Relaxed structures: AgCu2SbSe4

In AgCu2SbSe4, one Sb atom in 4 was replaced by Si, Sn or Bi. All runs used one cell of 32 atoms, in which the atoms and the lattice relaxed.

Si substituting for Sb in AgCu2SbSe4 (I-42m), 1 in 4, relaxed in r2SCAN:
{"group": "I-4m2", "cell": {"a": 8.223, "c": 22.276}, "sites": [["Ag", "4e", 0, 0, 0.2463], ["Ag", "4f", 0, 0.5, 0.0016], ["Cu", "16j", 0.2441, 0.2456, 0.378], ["Sb", "2a", 0, 0, 0], ["Sb", "2c", 0, 0.5, 0.25], ["Sb", "2d", 0, 0.5, 0.75], ["Se", "8i", 0, 0.2256, 0.4379], ["Se", "8i", 0, 0.2463, 0.9295], ["Se", "8i", 0, 0.2509, 0.6797], ["Se", "8i", 0, 0.2586, 0.1768], ["Si", "2b", 0, 0, 0.5]]}

Si substituting for Sb in AgCu2SbSe4 (I-42m), 1 in 4, relaxed in PBEsol:
{"group": "I-4m2", "cell": {"a": 8.118, "c": 22.256}, "sites": [["Ag", "4e", 0, 0, 0.2467], ["Ag", "4f", 0, 0.5, 0.001], ["Cu", "16j", 0.2441, 0.2463, 0.3778], ["Sb", "2a", 0, 0, 0], ["Sb", "2c", 0, 0.5, 0.25], ["Sb", "2d", 0, 0.5, 0.75], ["Se", "8i", 0, 0.2295, 0.4375], ["Se", "8i", 0, 0.2462, 0.6792], ["Se", "8i", 0, 0.2508, 0.9289], ["Se", "8i", 0, 0.2538, 0.1763], ["Si", "2b", 0, 0, 0.5]]}

Sn substituting for Sb in AgCu2SbSe4 (I-42m), 1 in 4, relaxed in r2SCAN:
{"group": "I-4m2", "cell": {"a": 8.244, "c": 22.673}, "sites": [["Ag", "4e", 0, 0, 0.2515], ["Ag", "4f", 0, 0.5, 0.5005], ["Cu", "16j", 0.2486, 0.2505, 0.3754], ["Sb", "2a", 0, 0, 0], ["Sb", "2c", 0, 0.5, 0.25], ["Sb", "2d", 0, 0.5, 0.75], ["Se", "8i", 0, 0.2453, 0.9293], ["Se", "8i", 0, 0.2463, 0.4307], ["Se", "8i", 0, 0.2527, 0.1807], ["Se", "8i", 0, 0.255, 0.6787], ["Sn", "2b", 0, 0, 0.5]]}

Sn substituting for Sb in AgCu2SbSe4 (I-42m), 1 in 4, relaxed in PBEsol:
{"group": "I-4m2", "cell": {"a": 8.141, "c": 22.627}, "sites": [["Ag", "4e", 0, 0, 0.2515], ["Ag", "4f", 0, 0.5, 0.5006], ["Cu", "16j", 0.2488, 0.251, 0.3752], ["Sb", "2a", 0, 0, 0], ["Sb", "2c", 0, 0.5, 0.25], ["Sb", "2d", 0, 0.5, 0.75], ["Se", "8i", 0, 0.2478, 0.1801], ["Se", "8i", 0, 0.25, 0.9288], ["Se", "8i", 0, 0.2503, 0.4302], ["Se", "8i", 0, 0.2504, 0.6781], ["Sn", "2b", 0, 0, 0.5]]}

Bi substituting for Sb in AgCu2SbSe4 (I-42m), 1 in 4, relaxed in r2SCAN:
{"group": "I-4m2", "cell": {"a": 8.261, "c": 22.844}, "sites": [["Ag", "4e", 0, 0, 0.2536], ["Ag", "4f", 0, 0.5, 0.5004], ["Bi", "2b", 0, 0, 0.5], ["Cu", "16j", 0.2469, 0.25, 0.1257], ["Sb", "2a", 0, 0, 0], ["Sb", "2c", 0, 0.5, 0.25], ["Sb", "2d", 0, 0.5, 0.75], ["Se", "8i", 0, 0.2451, 0.9295], ["Se", "8i", 0, 0.2499, 0.1823], ["Se", "8i", 0, 0.2571, 0.6785], ["Se", "8i", 0, 0.2572, 0.4262]]}

Bi substituting for Sb in AgCu2SbSe4 (I-42m), 1 in 4, relaxed in PBEsol:
{"group": "I-4m2", "cell": {"a": 8.148, "c": 22.848}, "sites": [["Ag", "4e", 0, 0, 0.2534], ["Ag", "4f", 0, 0.5, 0.5008], ["Bi", "2b", 0, 0, 0.5], ["Cu", "16j", 0.247, 0.2495, 0.1258], ["Sb", "2a", 0, 0, 0], ["Sb", "2c", 0, 0.5, 0.25], ["Sb", "2d", 0, 0.5, 0.75], ["Se", "8i", 0, 0.2445, 0.1817], ["Se", "8i", 0, 0.2505, 0.9288], ["Se", "8i", 0, 0.2517, 0.6779], ["Se", "8i", 0, 0.2625, 0.426]]}
